Relaxed structures: Si

One point defect at a time was put into pure Si: Si vacancy (site 3 of 4); Si vacancy (site 4 of 4). The perfect cell has 32 atoms. Its lattice was held, and the atoms relaxed.

A neutral Si vacancy (site 3 of 4) in Si (P-1), 32-atom cell, relaxed in PBEsol (GPAW):
31
Lattice="-6.9073 -5.7741 -0.0001 -6.1648 1.9247 -6.2868 0.7425 -7.6988 -6.2868" pbc="T T T"
Si -6.133 -5.811 -11.814
Si -6.467 -7.685 -10.374
Si -6.477 -3.873 -10.449
Si -8.832 -7.626 -9.931
Si -9.631 -9.606 -8.969
Si -9.713 -5.747 -8.875
Si -5.044 -7.714 -8.471
Si -5.098 -3.905 -8.511
Si -5.367 -1.968 -7.166
Si -5.226 -9.671 -7.069
Si -5.396 -5.8 -7.08
Si -11.863 -4.137 -6.967
Si -2.043 -7.631 -6.756
Si -9.086 -9.589 -6.7
Si -9.572 -5.46 -6.535
Si -9.137 -2.163 -6.25
Si -3.161 -9.603 -5.932
Si -3.3 -5.752 -5.927
Si -3.363 -1.898 -5.93
Si -7.274 -5.653 -5.574
Si -7.035 -9.617 -5.545
Si -6.954 -1.943 -5.423
Si -7.376 -7.654 -4.217
Si -7.076 -3.865 -4.02
Si -9.466 -3.642 -3.994
Si -2.684 -5.776 -3.665
Si -2.788 -1.956 -3.624
Si -3.433 0.149 -2.773
Si -3.369 -3.934 -2.374
Si -5.933 -7.75 -2.311
Si -5.707 -4.021 -2.023

A neutral Si vacancy (site 4 of 4) in Si (P-1), 32-atom cell, relaxed in PBEsol (GPAW):
31
Lattice="-6.9073 -5.7741 -0.0001 -6.1648 1.9247 -6.2868 0.7425 -7.6988 -6.2868" pbc="T T T"
Si -6.203 -5.73 -11.622
Si -6.471 -3.793 -10.277
Si -6.378 -7.647 -10.189
Si -8.942 -11.464 -10.128
Si -8.762 -7.727 -9.913
Si -9.644 -5.847 -8.858
Si -9.628 -9.621 -8.836
Si -12.009 -5.788 -8.415
Si -4.935 -7.743 -8.284
Si -5.091 -3.825 -8.34
Si -5.276 -5.78 -6.956
Si -5.435 -1.887 -6.975
Si -5.037 -9.744 -6.927
Si -9.011 -9.646 -6.574
Si -2.042 -7.726 -6.571
Si -9.149 -5.797 -6.57
Si -10.086 -3.617 -6.252
Si -2.739 -9.939 -5.966
Si -3.226 -5.808 -5.8
Si -3.361 -1.993 -5.745
Si -7.353 -1.635 -5.535
Si -6.915 -9.598 -5.421
Si -7.085 -5.726 -5.433
Si -7.346 -3.677 -4.193
Si -7.267 -7.683 -4.031
Si -2.68 -5.791 -3.531
Si -2.713 -2.074 -3.44
Si -3.358 0.031 -2.59
Si -3.588 -4.058 -2.218
Si -5.978 -3.833 -2.194
Si -6.103 -5.756 -0.792
